Relaxed structures: Hf3TaSe7Te

One point defect at a time was put into Hf3TaSe7Te: Se vacancy (site 1 of 7); Se vacancy (site 2 of 7); Se vacancy (site 7 of 7). The perfect cell has 36 atoms. Its lattice was held, and the atoms relaxed.

Hf3TaSe7Te (P3m1), relaxed in PBE+D3(BJ):
{"group": "P3m1", "cell": {"a": 3.658, "c": 24.705}, "sites": [["Hf", "1a", 0, 0, 0.2456], ["Hf", "1a", 0, 0, 0.4913], ["Hf", "1a", 0, 0, 0.7569], ["Se", "1b", "1/3", "2/3", 0.0648], ["Se", "1b", "1/3", "2/3", 0.3109], ["Se", "1b", "1/3", "2/3", 0.8222], ["Se", "1c", "2/3", "1/3", 0.1803], ["Se", "1c", "2/3", "1/3", 0.4277], ["Se", "1c", "2/3", "1/3", 0.6914], ["Se", "1c", "2/3", "1/3", 0.9376], ["Ta", "1a", 0, 0, 0.0012], ["Te", "1b", "1/3", "2/3", 0.57]]}

A neutral Se vacancy (site 1 of 7) in Hf3TaSe7Te (P3m1), 36-atom cell, relaxed in PBE+D3(BJ):
{"group": "P31m", "cell": {"a": 6.335, "c": 24.705}, "sites": [["Hf", "3c", 0, 0.622, 0.7511], ["Hf", "3c", 0, 0.6661, 0.5078], ["Hf", "3c", 0, 0.6667, 0.2435], ["Se", "1a", 0, 0, 0.063], ["Se", "1a", 0, 0, 0.309], ["Se", "1a", 0, 0, 0.5714], ["Se", "2b", "1/3", "2/3", 0.0632], ["Se", "2b", "1/3", "2/3", 0.309], ["Se", "2b", "1/3", "2/3", 0.572], ["Se", "2b", "1/3", "2/3", 0.8218], ["Se", "3c", 0, 0.3081, 0.6889], ["Se", "3c", 0, 0.3321, 0.9359], ["Se", "3c", 0, 0.3333, 0.1782], ["Ta", "3c", 0, 0.6656, 0.9997], ["Te", "3c", 0, 0.3331, 0.4297]]}

A neutral Se vacancy (site 2 of 7) in Hf3TaSe7Te (P3m1), 36-atom cell, relaxed in PBE+D3(BJ):
{"group": "P31m", "cell": {"a": 6.335, "c": 24.705}, "sites": [["Hf", "3c", 0, 0.3334, 0.5085], ["Hf", "3c", 0, 0.3336, 0.7536], ["Hf", "3c", 0, 0.3339, 0.2437], ["Se", "1a", 0, 0, 0.179], ["Se", "1a", 0, 0, 0.6884], ["Se", "2b", "1/3", "2/3", 0.1777], ["Se", "2b", "1/3", "2/3", 0.6884], ["Se", "2b", "1/3", "2/3", 0.9328], ["Se", "3c", 0, 0.6666, 0.309], ["Se", "3c", 0, 0.6667, 0.5721], ["Se", "3c", 0, 0.6674, 0.8191], ["Se", "3c", 0, 0.706, 0.0614], ["Ta", "3c", 0, 0.4013, 0.0027], ["Te", "1a", 0, 0, 0.4299], ["Te", "2b", "1/3", "2/3", 0.4299]]}

A neutral Se vacancy (site 7 of 7) in Hf3TaSe7Te (P3m1), 36-atom cell, relaxed in PBE+D3(BJ):
{"group": "P31m", "cell": {"a": 6.335, "c": 24.705}, "sites": [["Hf", "3c", 0, 0.3333, 0.7541], ["Hf", "3c", 0, 0.3338, 0.5091], ["Hf", "3c", 0, 0.3775, 0.2462], ["Se", "1a", 0, 0, 0.6888], ["Se", "1a", 0, 0, 0.9345], ["Se", "2b", "1/3", "2/3", 0.1756], ["Se", "2b", "1/3", "2/3", 0.6888], ["Se", "2b", "1/3", "2/3", 0.9344], ["Se", "3c", 0, 0.6667, 0.8195], ["Se", "3c", 0, 0.6669, 0.5726], ["Se", "3c", 0, 0.6679, 0.0617], ["Se", "3c", 0, 0.6913, 0.3087], ["Ta", "3c", 0, 0.3342, 0.9979], ["Te", "1a", 0, 0, 0.431], ["Te", "2b", "1/3", "2/3", 0.4304]]}
